Relaxed structures: Y3In5N8

Biaxial strain was applied to Y3In5N8 in the (001) plane. Positive strain is tensile. Indices refer to the conventional cell of the ordered crystal (Cmm2). On the cubic axes of the simpler crystal in which In and Y aren't told apart, (001) is of the type {110}. The atoms and the rest of the lattice relaxed, so that the only stress is the imposed one.

Y3In5N8 (Cmm2), -2.4% biaxial strain in the (001) plane, relaxed in LDA (Quantum ESPRESSO):
{"group": "Cmm2", "cell": {"a": 6.486, "b": 9.232, "c": 6.657}, "sites": [["In", "2a", 0, 0, 0.2515], ["In", "2a", 0, 0, 0.7494], ["In", "2b", 0, 0.5, 0.7526], ["In", "4c", 0.25, 0.25, 0.4984], ["N", "4d", 0.2433, 0, 0.5095], ["N", "4d", 0.2499, 0.5, 0.0027], ["N", "4e", 0, 0.2485, 0.2503], ["N", "4e", 0, 0.2536, 0.7392], ["Y", "2b", 0, 0.5, 0.2638], ["Y", "4c", 0.25, 0.25, 0.9914]]}

Y3In5N8 (Cmm2), -1.2% biaxial strain in the (001) plane, relaxed in LDA (Quantum ESPRESSO):
{"group": "Cmm2", "cell": {"a": 6.566, "b": 9.345, "c": 6.598}, "sites": [["In", "2a", 0, 0, 0.2505], ["In", "2a", 0, 0, 0.7483], ["In", "2b", 0, 0.5, 0.2468], ["In", "4c", 0.25, 0.25, 0.5017], ["N", "4d", 0.2429, 0, 0.4908], ["N", "4d", 0.2494, 0, 0.9976], ["N", "4e", 0, 0.2492, 0.75], ["N", "4e", 0, 0.254, 0.2607], ["Y", "2b", 0, 0.5, 0.7363], ["Y", "4c", 0.25, 0.25, 0.0083]]}

Y3In5N8 (Cmm2), +1.2% biaxial strain in the (001) plane, relaxed in LDA (Quantum ESPRESSO):
{"group": "Cmm2", "cell": {"a": 6.726, "b": 9.572, "c": 6.497}, "sites": [["In", "2a", 0, 0, 0.2505], ["In", "2a", 0, 0, 0.7481], ["In", "2b", 0, 0.5, 0.2455], ["In", "4c", 0.25, 0.25, 0.5019], ["N", "4d", 0.242, 0, 0.4912], ["N", "4d", 0.2481, 0, 0.9979], ["N", "4e", 0, 0.2509, 0.7508], ["N", "4e", 0, 0.2551, 0.2603], ["Y", "2b", 0, 0.5, 0.7363], ["Y", "4c", 0.25, 0.25, 0.0077]]}

Y3In5N8 (Cmm2), +2.4% biaxial strain in the (001) plane, relaxed in LDA (Quantum ESPRESSO):
{"group": "Cmm2", "cell": {"a": 6.805, "b": 9.686, "c": 6.455}, "sites": [["In", "2a", 0, 0, 0.2505], ["In", "2a", 0, 0, 0.7481], ["In", "2b", 0, 0.5, 0.2448], ["In", "4c", 0.25, 0.25, 0.502], ["N", "4d", 0.2415, 0, 0.4915], ["N", "4d", 0.2475, 0, 0.9979], ["N", "4e", 0, 0.2518, 0.7512], ["N", "4e", 0, 0.2558, 0.2601], ["Y", "2b", 0, 0.5, 0.7362], ["Y", "4c", 0.25, 0.25, 0.0075]]}

Y3In5N8 (Cmm2), +2.4% biaxial strain in the (001) plane, other dimensions held, relaxed in LDA (Quantum ESPRESSO):
{"group": "Cmm2", "cell": {"a": 6.805, "b": 9.686, "c": 6.545}, "sites": [["In", "2a", 0, 0, 0.2513], ["In", "2a", 0, 0, 0.7484], ["In", "2b", 0, 0.5, 0.2451], ["In", "4c", 0.25, 0.25, 0.5015], ["N", "4d", 0.2416, 0, 0.4917], ["N", "4d", 0.2477, 0, 0.998], ["N", "4e", 0, 0.2517, 0.7511], ["N", "4e", 0, 0.2558, 0.2598], ["Y", "2b", 0, 0.5, 0.7362], ["Y", "4c", 0.25, 0.25, 0.0073]]}
